Crystal record: Cs2RbI3 (I4/mmm)

The starting structure is that of CsI (Fm-3m), with 1/3 of the Cs replaced by Rb in one ordered arrangement.

How was it computed?
The geometry is from PBEsol (VASP, 450 eV cutoff) under symmetry constraints. Single-point runs followed with G0W0@PBE (VASP). Values from the machine-learned potential MACE-MPA-0+D3(BJ) follow a separate relaxation.

Computing times, on virtual CPUs of a shared server
Method | k-points | One run
PBEsol (VASP) | 5×5×5 | not given
r2SCAN+D3(BJ) (GPAW) | 5×5×5 | 8.9 min on 2 CPUs
HSE06@PBE (GPAW) | 3×3×3 | 4.9 min on 2 CPUs
G0W0@PBE (VASP) | 2×2×2 | not given
MACE-MPA-0+D3(BJ) | n/a | under 1 s on 1 CPU
One run is the wall time to compute the 6-atom cell from scratch, at fixed geometry with those k-points, plus any analysis of its bands, orbitals and charges, which differs between methods.

The G0W0@PBE gap is rough, as its k-mesh is coarse. Spin-orbit coupling is left out of the properties listed below, though the crystal holds I. The formation energy's elemental references include the I2 molecule.

Where are the atoms?
The crystal is tetragonal (I4/mmm). Its primitive cell in extended XYZ format, in Å:
6
Lattice="0 -3.7747 -3.7747 0 -3.7747 3.7747 -11.292 0 3.7747" pbc="T T T"
Rb 0 0 0
I -7.613 -3.775 0
I -3.679 -3.775 3.775
I 0 -3.775 0
Cs -7.526 -3.775 3.775
Cs -3.766 -3.775 0

What does the calculation predict?
Property | PBEsol | G0W0@PBE | MACE-MPA-0+D3(BJ)
Band gap (eV) | 3.82 | 6.07 | n/a
Formation energy (eV/atom) | −1.675 | n/a | −1.802
Volume per atom (Å³) | 53.63 | n/a | 53.33
Bulk modulus (GPa) | 10 | n/a | 10
Harmonic-mean electron mass (m_e) | 0.338 | n/a | n/a

In PBEsol the gap is direct; the valence edge is mainly I p; the conduction edge is mainly I s and Cs s. Local-orbital PBE in the program CP2K disagrees on the volume per atom, giving 59.16 Å³.

What is known of its stability?
At 0 K, PBEsol finds a vibration that is very soft or unstable, though PBEsol in the program GPAW finds no imaginary vibration at the zone centre.